Relaxed structures: Zr4ZnGa

One point defect at a time was put into Zr4ZnGa: Ga-on-Zr antisite; Zn interstitial; Zr interstitial. The perfect cell has 24 atoms. Its lattice was held, and the atoms relaxed.

A neutral Ga-on-Zr antisite in Zr4ZnGa (I422), 24-atom cell, relaxed in r2SCAN:
24
Lattice="0 -6.9139 5.0532 -6.9139 0 5.0532 -6.9139 0 -5.0532" pbc="T T T"
Zr -7.971 -2.365 -1.252
Zr -4.54 -1.085 -1.262
Zn -6.916 -6.898 -0.004
Zn -6.89 -0.007 0.027
Zr -4.514 -5.884 1.246
Zr -2.364 -1.053 1.25
Zr -7.987 -4.53 1.263
Ga -5.916 -2.459 1.263
Zr -12.774 -2.403 1.263
Zr -9.341 -1.057 1.28
Ga -6.908 -6.909 2.534
Zn -10.355 -3.46 2.53
Zn -3.464 -3.433 2.5
Zr -9.327 -5.91 3.802
Zr -2.453 -5.87 3.778
Zr -12.751 -4.468 3.806
Zr -5.822 -4.514 3.779
Zr -7.925 -2.38 3.774
Zr -4.542 -1.083 3.789
Ga -10.319 -3.464 5.026
Ga -3.452 -3.451 5.046
Zr -4.51 -5.821 6.33
Zr -7.971 -4.514 6.317
Ga -6.921 -6.862 7.607

A neutral Ga-on-Zr antisite in Zr4ZnGa (I422), 24-atom cell, relaxed in PBEsol:
24
Lattice="0 -6.8432 4.9859 -6.8432 0 4.9859 -6.8432 0 -4.9859" pbc="T T T"
Ga -6.84 0 -2.486
Zr -7.889 -2.348 -1.229
Zr -4.488 -1.071 -1.246
Zn -6.847 -6.834 -0.002
Zn -6.819 -0.008 0.023
Zr -4.468 -5.83 1.234
Zr -7.899 -4.477 1.246
Zr -12.641 -2.376 1.246
Ga -5.84 -2.419 1.246
Zr -2.342 -1.042 1.236
Zr -9.251 -1.046 1.259
Zn -10.255 -3.426 2.495
Zn -3.43 -3.398 2.47
Zr -9.228 -5.838 3.749
Zr -2.417 -5.807 3.73
Zr -5.77 -4.468 3.722
Zr -7.852 -2.36 3.715
Zr -4.492 -1.067 3.739
Zr -12.624 -4.43 3.763
Ga -10.222 -3.423 4.964
Ga -3.421 -3.418 4.979
Zr -4.463 -5.764 6.243
Zr -7.893 -4.471 6.232
Ga -6.845 -6.801 7.5

A neutral Zn interstitial in Zr4ZnGa (I422), 24-atom cell, relaxed in r2SCAN:
25
Lattice="0 -6.9139 5.0532 -6.9139 0 5.0532 -6.9139 0 -5.0532" pbc="T T T"
Ga -6.848 -0.061 -2.553
Zr -8.064 -2.297 -1.267
Zr -4.5 -1.122 -1.19
Zn -6.881 -0.001 0.012
Zr -7.947 -4.476 1.246
Zr -5.901 -2.421 1.242
Zr -12.753 -2.348 1.207
Zr -2.362 -1.078 1.235
Zr -9.389 -0.983 1.217
Zr -4.498 -5.824 1.719
Zn -3.364 -3.522 2.51
Zn -10.385 -3.432 2.52
Ga -6.942 -0.006 2.513
Zr -9.006 -5.782 3.616
Zr -13.031 -4.236 3.623
Zr -4.583 -1.399 3.595
Zr -7.99 -2.394 3.822
Zr -2.33 -5.888 3.873
Zr -5.904 -4.471 3.878
Zn -11.39 -5.941 4.29
Zn -13.682 -6.823 5.038
Ga -10.449 -3.569 5.048
Ga -3.448 -3.498 5.076
Zr -4.505 -5.877 6.33
Zr -8.033 -4.551 6.271

A neutral Zn interstitial in Zr4ZnGa (I422), 24-atom cell, relaxed in PBEsol:
25
Lattice="0 -6.8432 4.9859 -6.8432 0 4.9859 -6.8432 0 -4.9859" pbc="T T T"
Ga -6.766 -0.062 -2.521
Zr -6.15 -4.1 -1.4
Zr -8.03 -2.23 -1.214
Zr -4.451 -1.111 -1.182
Ga -10.248 -3.494 0.043
Zn -6.779 -0.012 0.029
Zr -12.619 -2.329 1.172
Zr -2.338 -1.069 1.21
Zr -9.271 -1.003 1.223
Zr -7.874 -4.447 1.258
Zr -5.817 -2.385 1.252
Zr -4.425 -5.803 1.626
Zn -3.339 -3.499 2.478
Zn -10.303 -3.441 2.507
Zr -8.898 -5.754 3.633
Zr -4.505 -1.386 3.623
Zr -2.306 -5.827 3.806
Zr -5.821 -4.447 3.797
Zr -7.9 -2.374 3.766
Zn -11.336 -5.798 4.09
Zn -13.548 -6.738 4.974
Ga -10.347 -3.528 4.988
Zr -4.453 -5.829 6.215
Zr -7.943 -4.509 6.167
Ga -6.839 -6.832 7.481

A neutral Zr interstitial in Zr4ZnGa (I422), 24-atom cell, relaxed in r2SCAN:
25
Lattice="0 -6.9139 5.0532 -6.9139 0 5.0532 -6.9139 0 -5.0532" pbc="T T T"
Ga -6.866 -0.118 -2.521
Zr -8.02 -2.35 -1.238
Zr -4.535 -1.121 -1.128
Zn -6.91 -6.902 -0.003
Ga -10.351 -3.466 0.036
Ga -3.465 -3.45 0.001
Zn -6.915 -0.019 0.031
Zr -12.682 -2.255 1.145
Zr -7.901 -4.507 1.207
Zr -5.883 -2.476 1.212
Zr -2.327 -1.118 1.177
Zr -9.43 -0.962 1.209
Zr -4.517 -5.808 1.936
Zn -10.398 -3.47 2.536
Zn -3.314 -3.5 2.535
Zr -13.052 -4.212 3.445
Zr -9.013 -5.839 3.516
Zr -4.519 -1.381 3.481
Zr -7.968 -2.4 3.756
Zr -2.329 -5.855 3.92
Zr -5.923 -4.458 3.925
Zr -11.422 -5.892 4.505
Zr -8.109 -4.603 6.206
Zr -4.512 -5.859 6.303
Ga -6.908 -6.894 7.575

A neutral Zr interstitial in Zr4ZnGa (I422), 24-atom cell, relaxed in PBEsol:
25
Lattice="0 -6.8432 4.9859 -6.8432 0 4.9859 -6.8432 0 -4.9859" pbc="T T T"
Ga -6.794 -0.122 -2.486
Zr -7.944 -2.321 -1.202
Zr -4.485 -1.113 -1.115
Zn -6.835 -6.827 0
Ga -10.249 -3.442 0.033
Ga -3.431 -3.419 0.003
Zn -6.832 -0.016 0.028
Zr -12.55 -2.239 1.123
Zr -7.829 -4.472 1.195
Zr -5.812 -2.444 1.197
Zr -2.307 -1.102 1.167
Zr -9.332 -0.953 1.169
Zr -4.462 -5.762 1.916
Zn -3.276 -3.467 2.502
Zn -10.29 -3.426 2.5
Zr -12.933 -4.155 3.397
Zr -4.494 -1.372 3.442
Zr -8.915 -5.753 3.477
Zr -7.897 -2.365 3.713
Zr -2.301 -5.797 3.865
Zr -5.859 -4.415 3.863
Zr -11.299 -5.839 4.434
Zr -8.016 -4.558 6.117
Zr -4.472 -5.795 6.224
Ga -6.845 -6.83 7.472
